Relaxed structures: MgSnO2

A uniaxial stress strained MgSnO2 along [010]. Positive strain is tensile. Indices refer to the conventional cell of the ordered crystal (P21/m). The atoms and the rest of the lattice relaxed, so that the only stress is the imposed one.

MgSnO2 (P21/m), relaxed in revPBE+D3(BJ) (VASP):
{"group": "P2_1/m", "cell": {"a": 4.873, "b": 3.476, "c": 7.359, "beta": 100.5}, "sites": [["Mg", "2e", 0.4451, 0.25, 0.347], ["O", "2e", 0.1441, 0.25, 0.1204], ["O", "2e", 0.2803, 0.75, 0.4156], ["Sn", "2e", 0.0796, 0.25, 0.804]]}

MgSnO2 (P21/m), relaxed in LAK (VASP):
{"group": "P2_1/m", "cell": {"a": 5.115, "b": 3.629, "c": 7.562, "beta": 106.34}, "sites": [["Mg", "2e", 0.4328, 0.25, 0.3516], ["O", "2e", 0.1204, 0.25, 0.123], ["O", "2e", 0.3001, 0.75, 0.4009], ["Sn", "2e", 0.0757, 0.25, 0.8186]]}

MgSnO2 (P21/m), -1% uniaxial strain along [010], relaxed in PBEsol (Quantum ESPRESSO):
{"group": "P2_1/m", "cell": {"a": 4.985, "b": 3.473, "c": 7.477, "beta": 102.83}, "sites": [["Mg", "2e", 0.4533, 0.25, 0.3459], ["O", "2e", 0.1425, 0.25, 0.1195], ["O", "2e", 0.2932, 0.75, 0.4067], ["Sn", "2e", 0.0679, 0.25, 0.8087]]}

MgSnO2 (P21/m), -1% uniaxial strain along [010], relaxed in revPBE+D3(BJ) (VASP):
{"group": "P2_1/m", "cell": {"a": 4.884, "b": 3.441, "c": 7.375, "beta": 100.34}, "sites": [["Mg", "2e", 0.4487, 0.25, 0.3461], ["O", "2e", 0.1485, 0.25, 0.1197], ["O", "2e", 0.2803, 0.75, 0.4159], ["Sn", "2e", 0.0767, 0.25, 0.803]]}

MgSnO2 (P21/m), -1% uniaxial strain along [010], relaxed in LAK (VASP):
{"group": "P2_1/m", "cell": {"a": 5.112, "b": 3.595, "c": 7.57, "beta": 105.97}, "sites": [["Mg", "2e", 0.4363, 0.25, 0.3508], ["O", "2e", 0.1246, 0.25, 0.1228], ["O", "2e", 0.2992, 0.75, 0.4019], ["Sn", "2e", 0.0737, 0.25, 0.8171]]}

MgSnO2 (P21/m), -0.5% uniaxial strain along [010], relaxed in PBEsol (Quantum ESPRESSO):
{"group": "P2_1/m", "cell": {"a": 4.982, "b": 3.49, "c": 7.471, "beta": 102.95}, "sites": [["Mg", "2e", 0.4518, 0.25, 0.3462], ["O", "2e", 0.1404, 0.25, 0.1198], ["O", "2e", 0.2935, 0.75, 0.4062], ["Sn", "2e", 0.069, 0.25, 0.8093]]}

MgSnO2 (P21/m), -0.5% uniaxial strain along [010], relaxed in revPBE+D3(BJ) (VASP):
{"group": "P2_1/m", "cell": {"a": 4.879, "b": 3.458, "c": 7.367, "beta": 100.42}, "sites": [["Mg", "2e", 0.447, 0.25, 0.3465], ["O", "2e", 0.1464, 0.25, 0.1201], ["O", "2e", 0.2803, 0.75, 0.4157], ["Sn", "2e", 0.0781, 0.25, 0.8035]]}

MgSnO2 (P21/m), -0.5% uniaxial strain along [010], relaxed in LAK (VASP):
{"group": "P2_1/m", "cell": {"a": 5.115, "b": 3.613, "c": 7.565, "beta": 106.17}, "sites": [["Mg", "2e", 0.4344, 0.25, 0.3512], ["O", "2e", 0.1224, 0.25, 0.1229], ["O", "2e", 0.2997, 0.75, 0.4014], ["Sn", "2e", 0.0747, 0.25, 0.8179]]}

MgSnO2 (P21/m), +0.5% uniaxial strain along [010], relaxed in PBEsol (Quantum ESPRESSO):
{"group": "P2_1/m", "cell": {"a": 4.977, "b": 3.526, "c": 7.457, "beta": 103.21}, "sites": [["Mg", "2e", 0.4485, 0.25, 0.3468], ["O", "2e", 0.136, 0.25, 0.1203], ["O", "2e", 0.2941, 0.75, 0.4054], ["Sn", "2e", 0.0713, 0.25, 0.8105]]}

MgSnO2 (P21/m), +0.5% uniaxial strain along [010], relaxed in revPBE+D3(BJ) (VASP):
{"group": "P2_1/m", "cell": {"a": 4.867, "b": 3.493, "c": 7.351, "beta": 100.58}, "sites": [["Mg", "2e", 0.4432, 0.25, 0.3474], ["O", "2e", 0.1418, 0.25, 0.1208], ["O", "2e", 0.2803, 0.75, 0.4153], ["Sn", "2e", 0.0811, 0.25, 0.8045]]}

MgSnO2 (P21/m), +0.5% uniaxial strain along [010], relaxed in LAK (VASP):
{"group": "P2_1/m", "cell": {"a": 5.122, "b": 3.649, "c": 7.555, "beta": 106.57}, "sites": [["Mg", "2e", 0.4304, 0.25, 0.352], ["O", "2e", 0.1177, 0.25, 0.1232], ["O", "2e", 0.3008, 0.75, 0.4002], ["Sn", "2e", 0.0767, 0.25, 0.8195]]}

MgSnO2 (P21/m), +1% uniaxial strain along [010], relaxed in PBEsol (Quantum ESPRESSO):
{"group": "P2_1/m", "cell": {"a": 4.974, "b": 3.543, "c": 7.449, "beta": 103.35}, "sites": [["Mg", "2e", 0.4468, 0.25, 0.3471], ["O", "2e", 0.1337, 0.25, 0.1205], ["O", "2e", 0.2944, 0.75, 0.4049], ["Sn", "2e", 0.0726, 0.25, 0.8111]]}

MgSnO2 (P21/m), +1% uniaxial strain along [010], relaxed in revPBE+D3(BJ) (VASP):
{"group": "P2_1/m", "cell": {"a": 4.862, "b": 3.511, "c": 7.342, "beta": 100.68}, "sites": [["Mg", "2e", 0.4413, 0.25, 0.3478], ["O", "2e", 0.1394, 0.25, 0.1211], ["O", "2e", 0.2802, 0.75, 0.4151], ["Sn", "2e", 0.0826, 0.25, 0.8051]]}

MgSnO2 (P21/m), +1% uniaxial strain along [010], relaxed in LAK (VASP):
{"group": "P2_1/m", "cell": {"a": 5.124, "b": 3.667, "c": 7.55, "beta": 106.78}, "sites": [["Mg", "2e", 0.4283, 0.25, 0.3524], ["O", "2e", 0.1152, 0.25, 0.1232], ["O", "2e", 0.3011, 0.75, 0.3996], ["Sn", "2e", 0.078, 0.25, 0.8204]]}

MgSnO2 (P21/m), +1% uniaxial strain along [010], other dimensions held, relaxed in PBEsol (Quantum ESPRESSO):
{"group": "P2_1/m", "cell": {"a": 4.979, "b": 3.543, "c": 7.463, "beta": 103.08}, "sites": [["Mg", "2e", 0.4473, 0.25, 0.3473], ["O", "2e", 0.1354, 0.25, 0.1204], ["O", "2e", 0.2953, 0.75, 0.4048], ["Sn", "2e", 0.0706, 0.25, 0.8106]]}

MgSnO2 (P21/m), +1% uniaxial strain along [010], other dimensions held, relaxed in revPBE+D3(BJ) (VASP):
{"group": "P2_1/m", "cell": {"a": 4.874, "b": 3.511, "c": 7.358, "beta": 100.49}, "sites": [["Mg", "2e", 0.4421, 0.25, 0.3478], ["O", "2e", 0.1412, 0.25, 0.121], ["O", "2e", 0.2815, 0.75, 0.4148], ["Sn", "2e", 0.0803, 0.25, 0.8046]]}

MgSnO2 (P21/m), +1% uniaxial strain along [010], other dimensions held, relaxed in LAK (VASP):
{"group": "P2_1/m", "cell": {"a": 5.119, "b": 3.667, "c": 7.561, "beta": 106.38}, "sites": [["Mg", "2e", 0.4291, 0.25, 0.3526], ["O", "2e", 0.1174, 0.25, 0.1233], ["O", "2e", 0.3019, 0.75, 0.3997], ["Sn", "2e", 0.0762, 0.25, 0.8196]]}
